Relaxed structures: Zn2SnO4

In Zn2SnO4, one Sn atom in 4 was replaced by Si, Sb or W. All runs used one cell of 28 atoms, in which the atoms and the lattice relaxed.

Zn2SnO4 (Imma), relaxed in PBE (VASP):
{"group": "Imma", "cell": {"a": 6.095, "b": 6.325, "c": 8.813}, "sites": [["O", "8h", 0, 0.0173, 0.7344], ["O", "8i", 0.2334, 0.25, 0.5006], ["Sn", "4b", 0, 0, 0.5], ["Zn", "4d", 0.25, 0.25, 0.75], ["Zn", "4e", 0, 0.25, 0.1418]]}

Si substituting for Sn in Zn2SnO4 (Imma), 1 in 4, relaxed in PBE (VASP):
{"group": "P2/m", "cell": {"a": 6.195, "b": 6.03, "c": 8.719, "beta": 90.24}, "sites": [["O", "2m", 0.0195, 0, 0.735], ["O", "2m", 0.4859, 0, 0.7395], ["O", "2n", 0.0085, 0.5, 0.7947], ["O", "2n", 0.4791, 0.5, 0.7663], ["O", "4o", 0.2234, 0.2843, 0.0021], ["O", "4o", 0.2485, 0.2386, 0.5006], ["Si", "1b", 0, 0.5, 0], ["Sn", "1c", 0, 0, 0.5], ["Sn", "1e", 0.5, 0.5, 0], ["Sn", "1g", 0.5, 0, 0.5], ["Zn", "2m", 0.2402, 0, 0.1339], ["Zn", "2n", 0.2454, 0.5, 0.3497], ["Zn", "4o", 0.2438, 0.2514, 0.7563]]}

Sb substituting for Sn in Zn2SnO4 (Imma), 1 in 4, relaxed in PBE (VASP):
{"group": "P2/m", "cell": {"a": 6.353, "b": 6.125, "c": 8.843, "beta": 90.15}, "sites": [["O", "2m", 0.0208, 0, 0.7345], ["O", "2m", 0.4844, 0, 0.7354], ["O", "2n", 0.0147, 0.5, 0.7692], ["O", "2n", 0.4806, 0.5, 0.7659], ["O", "4o", 0.2439, 0.2696, 0.0004], ["O", "4o", 0.2499, 0.2335, 0.5009], ["Sb", "1b", 0, 0.5, 0], ["Sn", "1c", 0, 0, 0.5], ["Sn", "1e", 0.5, 0.5, 0], ["Sn", "1g", 0.5, 0, 0.5], ["Zn", "2m", 0.2461, 0, 0.1445], ["Zn", "2n", 0.2535, 0.5, 0.3603], ["Zn", "4o", 0.2525, 0.2492, 0.7477]]}

W substituting for Sn in Zn2SnO4 (Imma), 1 in 4, spin-polarized, relaxed in PBE (VASP):
{"group": "P2/m", "cell": {"a": 6.376, "b": 6.111, "c": 8.797, "beta": 90.28}, "sites": [["O", "2m", 0.0255, 0, 0.737], ["O", "2m", 0.4894, 0, 0.738], ["O", "2n", 0.0028, 0.5, 0.2199], ["O", "2n", 0.4698, 0.5, 0.7605], ["O", "4o", 0.2386, 0.2746, 0.002], ["O", "4o", 0.2491, 0.2335, 0.5016], ["Sn", "1c", 0, 0, 0.5], ["Sn", "1e", 0.5, 0.5, 0], ["Sn", "1g", 0.5, 0, 0.5], ["W", "1b", 0, 0.5, 0], ["Zn", "2m", 0.2414, 0, 0.1409], ["Zn", "2n", 0.2625, 0.5, 0.363], ["Zn", "4o", 0.2542, 0.246, 0.7512]]}
